Orthorhombic V2TaSn from first principles

This crystal was derived from Ti2TaSn (Cmcm; itself a constructed crystal) by replacing Ti by V.

Structure relaxed by r2SCAN in a DFT program. Relaxed separately: the hybrid HSE06, PBEsol and the machine-learned potential MACE-MPA-0.

Computing times, on virtual CPUs of a shared AMD EPYC server
Method | k-points | One run
r2SCAN | 7×7×7 | 48 s on 1 CPU
PBEsol | 7×7×7 | 32 s on 1 CPU
HISS | 6×6×6 | 58 s on 4 CPUs
HSE06 | 6×6×6 | 58 s on 4 CPUs
MACE-MPA-0 | n/a | under 1 s on 1 CPU
PBEsol+DMFT (w2dynamics) | 8×6×6 | not given
One run is the wall time to compute the 8-atom cell from scratch, at fixed geometry with those k-points, plus any analysis of its bands, orbitals and charges, which differs between methods. DMFT's k-points and times are for primitive cells, which can have fewer atoms, and one run covers its bands and all the iterations of its loop.

HSE06 tends to make a metal's bands too wide and its moments too large, so a GGA is often nearer to measurement. The density of states is a broadened average over interpolated bands, and can be 20% or more from the value at the Fermi level itself.

Property | r2SCAN | HSE06 | PBEsol | MACE-MPA-0
Formation energy (eV/atom) | −0.105 | −0.153 | −0.115 | −0.063
Volume per atom (Å³) | 16.21 | 16.09 | 15.89 | 16.66
Bulk modulus (GPa) | n/a | n/a | 173 | 160
Density of states at E_F (states/eV per atom) | 0.77 | 0.57 | 0.84 | n/a
Shear modulus (GPa) | n/a | n/a | 80 | 62
Debye temperature from elasticity (K) | n/a | n/a | 365 | 326
Highest phonon at Γ (cm⁻¹) | 285 | 293 | 287 | 245

It has no band gap in r2SCAN, and the states at the Fermi level are mainly V d. It has none in HISS or HSE06 either. Dynamical mean-field theory (PBEsol+DMFT in w2dynamics; U = 4.9 eV and J = 0.64 eV on V d) describes the paramagnet at 600 K. Such results depend on U and J. The paramagnet is a Fermi liquid. It has a mass enhancement of 1.5 and no large unscreened d moment.

A sample of this composition has been made, with a cell that fits Pm-3n (Cody et al., 1964).

At 0 K, r2SCAN finds no imaginary vibration at the zone centre.

The crystal is orthorhombic (Cmcm). Its primitive cell in POSCAR format:
V2TaSn
1.0
3.0512 -4.6821 0
3.0512 4.6821 0
0 0 4.5396
V Sn Ta
4 2 2
Direct
0.1558 0.3581 0.75
0.8442 0.6419 0.25
0.3581 0.1558 0.25
0.6419 0.8442 0.75
0.1503 0.8497 0.75
0.8497 0.1503 0.25
0.6311 0.3689 0.75
0.3689 0.6311 0.25